Magnetic moments of TmCrSi (Pnma)

The starting structure is that of DyCoGe (Pnma), with Dy replaced by Tm, Co replaced by Cr, and Ge replaced by Si.

Method
VASP relaxed the atoms and the lattice in PBE, with PBE PAW potentials (Si, Cr_pv, Tm_3), a 520 eV cutoff, Gaussian smearing of 0.1 eV and 4×7×4 k-points along the computed cell's own vectors. The spins are collinear and spin–orbit coupling is left out, so no moment has an orbital part. An atom's moment is the part within a sphere round it, so the atoms' moments needn't add up to the cell's. In a test, such moments on V to Ni lay typically 0.2 to 0.4 μB from measured ordered moments. In a test, a search of spin orders like the one below ended with antiparallel spins for three in four known antiferromagnets, and with parallel ones for seven in eight ferromagnets.

Computing times, on virtual CPUs of a shared Intel Xeon server
Method | k-points | Work | Runs | Total CPU time
PBE (VASP) | 4×7×4 | 1 cell of 12 atoms, relaxed | 7 | 5.7 h
A total includes any relaxation, mostly from another method's geometry, and further runs for band edges, spin states, other properties or references, whose cells and meshes can differ.

The 4f electrons of Tm are frozen in the core, as in Tm³⁺, so no computed moment includes theirs. By Hund's rules the free ion has 7 μB, from spin and orbit together, and a crystal's field can lower that. The PBE formation energy is against the pure elements, each relaxed by the same method, and has no fitted corrections. In a test on known compounds, such values lay typically 0.05 eV per atom from measured enthalpies, and over 0.18 in one case of ten. It doesn't show whether the crystal is stable against other compounds.

Structure
The crystal is orthorhombic, Pnma (No. 62), with a = 6.954 Å, b = 4.201 Å, c = 7.443 Å. These and the sites are of the conventional cell, and the computed one has 12 atoms.

Element | Site | Position | Spin moment in PBE, without the 4f electrons of Tm (μB)
Si | 4c | 0.2089, 3/4, 0.3935 | −0.07
Cr | 4c | 0.1463, 1/4, 0.5636 | 2.56
Tm | 4c | 0.0062, 1/4, 0.1871 | 0.08

Results
Net spin moment of the 12-atom cell, without the 4f electrons of Tm: PBE gives 11.21 μB
Formation energy: PBE gives −0.392 eV/atom
Volume: PBE gives 18.12 Å³ per atom

In PBE the state given has parallel spins, and no gap or one of under 0.1 eV. Its spins started with sizes of 3 μB on Cr. The crystal was first relaxed from a start with parallel spins, and two other patterns of signs were then tried at that geometry. The first state is the one given. The nearest other had antiparallel spins that cancel, and lay 8 meV per atom of Cr above it. So small a difference leaves the true order open. The relaxation kept the symmetry of the atoms and their starting spins. Any distortions of under 0.02 Å were then averaged out.